Relaxed structures: Ta2W

One point defect at a time was put into Ta2W: Ta vacancy (next to 8 W); W-on-Ta antisite (next to 8 Ta); W vacancy. The perfect cell has 24 atoms. Its lattice was held, and the atoms relaxed.

A neutral Ta vacancy (next to 8 W) in Ta2W (P4/mmm), 24-atom cell, relaxed in r2SCAN (VASP):
{"group": "I4/mmm", "cell": {"a": 6.492, "c": 19.682}, "sites": [["Ta", "2b", 0, 0, 0.5], ["Ta", "4c", 0, 0.5, 0], ["Ta", "4e", 0, 0, 0.1622], ["Ta", "4e", 0, 0, 0.337], ["Ta", "8f", 0.25, 0.25, 0.25], ["Ta", "8g", 0, 0.5, 0.1607], ["W", "16m", 0.2471, 0.2471, 0.0811]]}

A neutral Ta vacancy (next to 8 W) in Ta2W (P4/mmm), 24-atom cell, relaxed in PBE (VASP):
{"group": "I4/mmm", "cell": {"a": 6.516, "c": 19.746}, "sites": [["Ta", "2b", 0, 0, 0.5], ["Ta", "4c", 0, 0.5, 0], ["Ta", "4e", 0, 0, 0.1623], ["Ta", "4e", 0, 0, 0.3371], ["Ta", "8f", 0.25, 0.25, 0.25], ["Ta", "8g", 0, 0.5, 0.1611], ["W", "16m", 0.2476, 0.2476, 0.0813]]}

A neutral W-on-Ta antisite (next to 8 Ta) in Ta2W (P4/mmm), 24-atom cell, relaxed in r2SCAN (VASP):
{"group": "I4/mmm", "cell": {"a": 6.492, "c": 19.682}, "sites": [["Ta", "2b", 0, 0, 0.5], ["Ta", "4c", 0, 0.5, 0], ["Ta", "8f", 0.25, 0.25, 0.25], ["Ta", "16m", 0.248, 0.248, 0.0864], ["W", "2a", 0, 0, 0], ["W", "4e", 0, 0, 0.168], ["W", "4e", 0, 0, 0.3335], ["W", "8g", 0, 0.5, 0.1668]]}

A neutral W-on-Ta antisite (next to 8 Ta) in Ta2W (P4/mmm), 24-atom cell, relaxed in PBE (VASP):
{"group": "I4/mmm", "cell": {"a": 6.516, "c": 19.746}, "sites": [["Ta", "2a", 0, 0, 0], ["Ta", "4c", 0, 0.5, 0], ["Ta", "8f", 0.25, 0.25, 0.25], ["Ta", "16m", 0.2481, 0.2481, 0.4138], ["W", "2b", 0, 0, 0.5], ["W", "4e", 0, 0, 0.1666], ["W", "4e", 0, 0, 0.3321], ["W", "8g", 0, 0.5, 0.1669]]}

A neutral W vacancy in Ta2W (P4/mmm), 24-atom cell, relaxed in r2SCAN (VASP):
{"group": "I4mm", "cell": {"a": 6.492, "c": 19.682}, "sites": [["Ta", "2a", 0, 0, 0.2478], ["Ta", "2a", 0, 0, 0.7505], ["Ta", "4b", 0, 0.5, 0.2511], ["Ta", "8c", 0.2472, 0.2472, 0.499], ["Ta", "8c", 0.2492, 0.2492, 0.3394], ["Ta", "8c", 0.2497, 0.2497, 0.162], ["W", "2a", 0, 0, 0.0821], ["W", "2a", 0, 0, 0.5836], ["W", "2a", 0, 0, 0.9166], ["W", "4b", 0, 0.5, 0.0816], ["W", "4b", 0, 0.5, 0.4176]]}

A neutral W vacancy in Ta2W (P4/mmm), 24-atom cell, relaxed in PBE (VASP):
{"group": "I4mm", "cell": {"a": 6.516, "c": 19.746}, "sites": [["Ta", "2a", 0, 0, 0.2479], ["Ta", "2a", 0, 0, 0.7506], ["Ta", "4b", 0, 0.5, 0.2511], ["Ta", "8c", 0.2472, 0.2472, 0.499], ["Ta", "8c", 0.2491, 0.2491, 0.339], ["Ta", "8c", 0.2497, 0.2497, 0.1623], ["W", "2a", 0, 0, 0.0819], ["W", "2a", 0, 0, 0.5836], ["W", "2a", 0, 0, 0.9169], ["W", "4b", 0, 0.5, 0.0816], ["W", "4b", 0, 0.5, 0.4176]]}
